Orthorhombic MgZnH3F from first principles

MgZnH3F was built from MgHgH3F (Amm2; itself made from MgH2 by substitution) by replacing Hg by Zn.

How was it computed?
The DFT code relaxed the cell in PBEsol, with the DFT code's soft PAW datasets, plane waves to 420 eV, Gaussian smearing of 0.1 eV. That geometry also served for the hybrid HSE06+D3(BJ). A copy was also relaxed with the machine-learned potential PET-MAD-S 1.6.

Computing times, on virtual CPUs of a shared Intel Xeon (Granite Rapids) server
Method | k-points | One run
PBEsol | 13×8×8 | 36 s on 1 CPU
r2SCAN | 13×8×8 | 35 s on 1 CPU
HSE06+D3(BJ) | 7×5×5 | 2.3 min on 1 CPU
PET-MAD-S 1.6 | n/a | under 1 s on 1 CPU
One run is the wall time to compute the 6-atom cell from scratch, at fixed geometry with those k-points, plus any analysis of its bands, orbitals and charges, which differs between methods.

A machine-learned potential finds that this structure, once disturbed, distorts and gains at least 52 meV per atom. The HSE06+D3(BJ) k-mesh misses a band edge, which was reached by a step of 0.77 eV along the PBEsol bands.

What does the calculation predict?
Band gap (eV): PBEsol gives 1.35, HSE06+D3(BJ) gives 2.81
Formation energy (eV/atom): PBEsol gives −0.736, PET-MAD-S 1.6 gives −0.831
Volume per atom (Å³): PBEsol gives 9.85, PET-MAD-S 1.6 gives 9.89
Harmonic-mean electron mass (m_e): PBEsol gives 0.369

In PBEsol the gap is indirect; the valence edge is mainly H s; the conduction edge is mainly Zn s.

What is known of its stability?
At 0 K, PBEsol finds it unstable against strain.

Where are the atoms?
data_MgZnH3F
_symmetry_space_group_name_H-M 'Amm2'
_symmetry_Int_Tables_number 38
_cell_length_a 2.878
_cell_length_b 6.301
_cell_length_c 6.516
_cell_angle_alpha 90
_cell_angle_beta 90
_cell_angle_gamma 90
loop_
_atom_site_label
_atom_site_fract_x
_atom_site_fract_y
_atom_site_fract_z
H1 0 0 0.711
H2 0.5 0.1854 0.0034
F1 0 0 0.3071
Mg1 0.5 0 0.5024
Zn1 0 0 0.9728